Crystal record: CrPt2Ni (I-4m2)

The starting structure is a calculated one from the Alexandria database (agm004356320).

Method
The geometry is from PBEsol (VASP, 500 eV cutoff) under symmetry constraints. Single-point runs followed with TASK (VASP). Values from the machine-learned potential SevenNet-l3i5 and r2SCAN (VASP) follow a separate relaxation.

Computing times, on virtual CPUs of a shared Intel Xeon server
Method | k-points | One run
PBEsol (VASP) | 11×11×5 | not given
TASK (VASP) | 11×11×5 | not given
r2SCAN (VASP) | 11×11×5 | not given
SevenNet-l3i5 | n/a | under 1 s on 1 CPU
PBEsol+DMFT (w2dynamics) | 16×16×16 | 8.6 min on 8 CPUs
One run is the wall time to compute the 8-atom cell from scratch, at fixed geometry with those k-points, plus any analysis of its bands, orbitals and charges, which differs between methods. DMFT's k-points and times are for primitive cells, which can have fewer atoms, and one run covers its bands and all the iterations of its loop.

TASK is a meta-GGA for band gaps, whose exchange depends strongly on the kinetic energy density, with LDA correlation. The density of states is a broadened average over interpolated bands, and can be 20% or more from the value at the Fermi level itself. Bulk CrPt2Ni was computed with one antiparallel order, which can lower its symmetry. At its relaxed geometry under PBEsol, the parallel order ends about 40 meV per magnetic atom higher, and no other order was tried.

Structure
The crystal is tetragonal, I-4m2 (No. 119), with a = 3.713 Å, c = 7.657 Å. Its sites are Cr 2a (0, 0, 0); Ni 2c (0, 1/2, 1/4); Pt 2b (0, 0, 1/2), 2d (1/2, 0, 1/4).

Properties
Property | Method and value
Formation energy (eV/atom) | PBEsol gives −0.175, SevenNet-l3i5 gives −0.200
Spin moment per atom (μB) | PBEsol gives 0.00, TASK gives 0.21, r2SCAN gives 0.16
Volume per atom (Å³) | PBEsol gives 13.19, SevenNet-l3i5 gives 13.75
Bulk modulus (GPa) | SevenNet-l3i5 gives 181
Density of states within 0.4 eV of E_F (states/eV per atom) | PBEsol gives 1.20, TASK gives 1.02, r2SCAN gives 1.05

It has no band gap in PBEsol, and the states at the Fermi level are mainly Cr d, Pt d and Ni d. Dynamical mean-field theory (PBEsol+DMFT in w2dynamics; U = 4.5 eV and J = 0.7 eV on Cr d; U = 8.5 eV and J = 0.93 eV on Ni d) describes the paramagnet at 600 K. Such results depend on U and J. The paramagnet is a bad metal, in which d electrons of Cr scatter too strongly to form quasiparticles, so it has no mass enhancement. It has unscreened d moments of up to 2.5 μB.

Stability
At 0 K, SevenNet-l3i5 finds no imaginary vibration in a supercell of 32 atoms.